Relaxed structures: Pb5S3SeTe

Films of Pb5S3SeTe with (100) faces were cut to different thicknesses. Each has the bulk's composition, and bare surfaces. Indices refer to the conventional cell of the ordered crystal (Imm2). The in-plane lattice was held at the bulk's, and all atoms relaxed.

The (100) surface of Pb5S3SeTe (Imm2), 4.3 Å film, relaxed in r2SCAN:
20
Lattice="21.6677 0 0 0 6.1665 0 0 0 15.1335" pbc="T T F"
Te 6.519 0 6.344
Pb 2.119 3.083 6.623
Pb 10.839 3.083 6.582
Se 15.097 0 6.66
Pb 6.545 3.083 6.695
Pb 15.063 3.083 6.704
Pb 19.602 3.083 6.704
S 2.073 0 6.808
S 10.883 0 6.781
S 19.599 0 6.825
S 8.765 3.083 8.308
S 12.907 3.083 8.325
Pb 4.23 0 8.43
Pb 8.768 0 8.43
Pb 17.379 0 8.439
S 0.049 3.083 8.352
Pb 12.953 0 8.51
Se 4.263 3.083 8.473
Pb 0.005 0 8.551
Te 17.353 3.083 8.79

The (100) surface of Pb5S3SeTe (Imm2), 4.3 Å film, relaxed in PBEsol:
20
Lattice="21.3921 0 0 0 6.0878 0 0 0 15.1335" pbc="T T F"
Te 6.436 0 6.296
Se 14.91 0 6.598
Pb 10.704 3.044 6.633
S 2.053 0 6.743
S 10.741 0 6.723
Pb 2.093 3.044 6.668
Pb 6.456 3.044 6.746
Pb 14.881 3.044 6.747
Pb 19.344 3.044 6.741
S 19.342 0 6.764
Pb 4.185 0 8.387
Pb 8.648 0 8.392
Pb 17.152 0 8.387
S 0.045 3.044 8.411
S 8.646 3.044 8.37
S 12.749 3.044 8.391
Pb 0.008 0 8.501
Pb 12.789 0 8.465
Se 4.214 3.044 8.536
Te 17.132 3.044 8.837

The (100) surface of Pb5S3SeTe (Imm2), 6.4 Å film, relaxed in r2SCAN:
30
Lattice="21.6677 0 0 0 6.1665 0 0 0 17.2671" pbc="T T F"
Te 6.508 0 6.312
Se 15.153 0 6.504
Pb 14.976 3.083 6.545
S 2.118 0 6.643
S 19.523 0 6.639
Pb 2.1 3.083 6.646
Pb 6.569 3.083 6.563
Pb 19.681 3.083 6.574
S 10.867 0 6.656
Pb 10.836 3.083 6.688
Pb 4.09 0 8.634
Pb 8.887 0 8.634
Pb 12.975 0 8.634
Pb 17.439 0 8.634
Pb 21.626 0 8.634
S 0.007 3.083 8.634
Se 4.234 3.083 8.634
S 8.808 3.083 8.634
S 12.941 3.083 8.634
Te 17.351 3.083 8.634
S 2.118 0 10.624
S 10.867 0 10.611
S 19.523 0 10.628
Pb 2.1 3.083 10.621
Pb 10.836 3.083 10.579
Pb 6.569 3.083 10.704
Pb 14.976 3.083 10.722
Pb 19.681 3.083 10.693
Se 15.153 0 10.763
Te 6.508 0 10.955

The (100) surface of Pb5S3SeTe (Imm2), 6.4 Å film, relaxed in PBEsol:
30
Lattice="21.3921 0 0 0 6.0878 0 0 0 17.2671" pbc="T T F"
Te 6.425 0 6.37
Se 14.959 0 6.534
Pb 6.489 3.044 6.587
Pb 14.784 3.044 6.569
Pb 19.437 3.044 6.592
S 2.099 0 6.65
S 10.722 0 6.658
S 19.276 0 6.652
Pb 2.076 3.044 6.664
Pb 10.688 3.044 6.706
Pb 4.062 0 8.634
Pb 8.75 0 8.634
Pb 12.803 0 8.634
Pb 17.209 0 8.634
Pb 21.359 0 8.634
S 0.015 3.044 8.634
Se 4.221 3.044 8.634
S 8.649 3.044 8.634
S 12.776 3.044 8.634
Te 17.126 3.044 8.634
S 2.099 0 10.617
S 10.722 0 10.609
S 19.276 0 10.615
Pb 2.076 3.044 10.603
Pb 10.688 3.044 10.561
Se 14.959 0 10.733
Pb 6.489 3.044 10.68
Pb 14.784 3.044 10.698
Pb 19.437 3.044 10.675
Te 6.425 0 10.897

The (100) surface of Pb5S3SeTe (Imm2), 8.5 Å film, relaxed in r2SCAN:
40
Lattice="21.6677 0 0 0 6.1665 0 0 0 19.4006" pbc="T T F"
Te 6.512 0 6.201
Se 15.129 0 6.44
Pb 14.988 3.083 6.467
Pb 19.676 3.083 6.496
S 2.029 0 6.61
S 10.914 0 6.587
S 19.584 0 6.611
Pb 2.085 3.083 6.558
Pb 6.571 3.083 6.581
Pb 10.852 3.083 6.562
Pb 4.175 0 8.286
Pb 8.807 0 8.297
Pb 17.385 0 8.272
S 0.008 3.083 8.336
S 8.748 3.083 8.304
S 12.966 3.083 8.305
Pb 13.002 0 8.362
Pb 21.629 0 8.419
Se 4.285 3.083 8.378
Te 17.334 3.083 8.449
Te 6.5 0 10.952
Se 15.119 0 11.022
Pb 2.168 3.083 11.039
Pb 10.795 3.083 10.982
S 2.132 0 11.095
S 10.842 0 11.065
S 19.582 0 11.097
Pb 6.551 3.083 11.128
Pb 15.009 3.083 11.114
Pb 19.641 3.083 11.103
Pb 0.019 0 12.839
Pb 12.918 0 12.843
Pb 17.404 0 12.82
S 0.08 3.083 12.813
S 8.75 3.083 12.79
S 12.863 3.083 12.791
Pb 4.154 0 12.934
Pb 8.842 0 12.904
Se 4.295 3.083 12.96
Te 17.346 3.083 13.199

The (100) surface of Pb5S3SeTe (Imm2), 8.5 Å film, relaxed in PBEsol:
40
Lattice="21.3921 0 0 0 6.0878 0 0 0 19.4006" pbc="T T F"
Te 6.427 0 6.24
Se 14.942 0 6.461
S 1.996 0 6.619
S 10.78 0 6.597
S 19.333 0 6.627
Pb 14.801 3.044 6.568
Pb 19.426 3.044 6.601
Pb 2.047 3.044 6.664
Pb 6.487 3.044 6.676
Pb 10.722 3.044 6.671
Pb 4.115 0 8.321
Pb 8.699 0 8.337
Pb 17.164 0 8.304
Pb 12.834 0 8.402
S 8.629 3.044 8.421
S 12.81 3.044 8.438
Pb 21.355 0 8.462
S 0.003 3.044 8.475
Se 4.24 3.044 8.486
Te 17.111 3.044 8.559
Te 6.415 0 10.842
S 10.699 0 10.926
Se 14.936 0 10.915
Pb 10.659 3.044 10.939
S 2.114 0 10.963
S 19.325 0 10.98
Pb 2.138 3.044 10.999
Pb 6.468 3.044 11.097
Pb 14.811 3.044 11.08
Pb 19.395 3.044 11.064
Pb 0.026 0 12.73
Pb 12.743 0 12.737
Pb 17.183 0 12.724
Pb 4.105 0 12.833
Pb 8.73 0 12.8
S 0.084 3.044 12.804
S 8.637 3.044 12.773
S 12.692 3.044 12.782
Se 4.246 3.044 12.94
Te 17.123 3.044 13.161
